Relaxed structures: Mn2CoSi

Films of Mn2CoSi with (110) faces were cut to different thicknesses. Each has the bulk's composition, and bare surfaces. The in-plane lattice was held at the bulk's, and all atoms relaxed.

Mn2CoSi (F-43m), spin-polarized, relaxed in PBE:
{"group": "F-43m", "cell": {"a": 5.618}, "sites": [["Co", "4b", 0, 0, 0.5], ["Mn", "4a", 0, 0, 0], ["Mn", "4c", 0.25, 0.25, 0.25], ["Si", "4d", 0.25, 0.25, 0.75]]}

The (110) surface of Mn2CoSi (F-43m), 4.0 Å film, spin-polarized, relaxed in PBE:
8
Lattice="5.6184 0 0 0 3.9728 0 0 0 14.9864" pbc="T T F"
Mn 4.388 0 6.029
Si 1.283 0 6.373
Mn 2.647 1.986 6.525
Co 0.109 1.986 6.823
Co 2.918 0 8.163
Mn 5.457 0 8.462
Si 4.093 1.986 8.613
Mn 1.579 1.986 8.958

The (110) surface of Mn2CoSi (F-43m), 6.0 Å film, spin-polarized, relaxed in PBE (doubtful):
12
Lattice="5.6184 0 0 0 3.9728 0 0 0 16.9728" pbc="T T F"
Mn 2.754 1.986 6.34
Si 1.369 0 6.464
Mn 4.287 0 6.462
Co 0.022 1.986 6.668
Co 2.83 0 8.486
Mn 5.595 0 8.486
Mn 1.481 1.986 8.486
Si 4.133 1.986 8.486
Co 0.022 1.986 10.305
Si 1.369 0 10.509
Mn 4.287 0 10.511
Mn 2.754 1.986 10.633

The (110) surface of Mn2CoSi (F-43m), 7.9 Å film, spin-polarized, relaxed in PBE (doubtful):
16
Lattice="5.6184 0 0 0 3.9728 0 0 0 18.9593" pbc="T T F"
Mn 2.725 1.986 6.329
Mn 4.304 0 6.408
Si 1.354 0 6.47
Co 0.041 1.986 6.644
Si 4.172 1.986 8.437
Mn 0.004 0 8.506
Co 2.824 0 8.488
Mn 1.432 1.986 8.524
Mn 4.241 0 10.435
Si 1.363 0 10.523
Co 0.014 1.986 10.471
Mn 2.813 1.986 10.453
Co 2.85 0 12.315
Si 4.163 1.986 12.49
Mn 5.534 0 12.63
Mn 1.495 1.986 12.551
